Zr4Ni3As8 (P-4m2)

The starting structure is Materials Project mp-1215378.

Method
VASP relaxed the atoms and the lattice in PBE, with PBE PAW potentials (Ni_pv, As, Zr_sv), a 520 eV cutoff, Gaussian smearing of 0.1 eV and 7×7×2 k-points along the computed cell's own vectors. The spins are collinear and spin–orbit coupling is left out, so no moment has an orbital part. An atom's moment is the part within a sphere round it, so the atoms' moments needn't add up to the cell's.

Computing times, on virtual CPUs of a shared Intel Xeon server
Method | k-points | Work | Runs | Total CPU time
PBE (VASP) | 7×7×2 | 1 cell of 15 atoms, relaxed | 5 | 2 h
A total includes any relaxation, mostly from another method's geometry, and further runs for band edges, spin states, other properties or references, whose cells and meshes can differ.

The PBE formation energy is against the pure elements, each relaxed by the same method, and has no fitted corrections. In a test on known compounds, such values lay typically 0.05 eV per atom from measured enthalpies, and over 0.18 in one case of ten. It doesn't show whether the crystal is stable against other compounds.

Structure
The crystal is tetragonal (P-4m2). Its 15-atom cell in fractional coordinates:
a, b, c = 3.827, 3.827, 17.687 Å; α, β, γ = 90°, 90°, 90°
Ni 0.5 0.5 0.5
Ni 0 0 0
Ni 0 0 0.5
As 0.5 0 0.9282
As 0.5 0 0.4188
As 0 0.5 0.0718
As 0 0.5 0.5812
As 0.5 0.5 0.7547
As 0.5 0.5 0.2453
As 0 0 0.7547
As 0 0 0.2453
Zr 0.5 0 0.1236
Zr 0.5 0 0.6328
Zr 0 0.5 0.8764
Zr 0 0.5 0.3672

Spin moments in μB, in the same order of atoms:
PBE: 0.00 0.00 0.00 0.00 0.00 0.00 0.00 0.00 0.00 0.00 0.00 0.00 0.00 0.00 0.00

Results
Property | Method and value
Net spin moment of the 15-atom cell | PBE gives 0.00 μB
Formation energy | PBE gives −0.770 eV/atom
Volume | PBE gives 17.27 Å³ per atom

In PBE the state given has no atom with a moment of 0.1 μB or more, and no gap or one of under 0.1 eV. Its spins started with sizes of 1.5 μB on Ni. The crystal was first relaxed from a start with parallel spins, and two other patterns of signs were then tried at that geometry. Both ended with much the same moments as the first. An order that wasn't tried may lie lower. The relaxation kept the symmetry of the atoms and their starting spins. Any distortions of under 0.02 Å were then averaged out.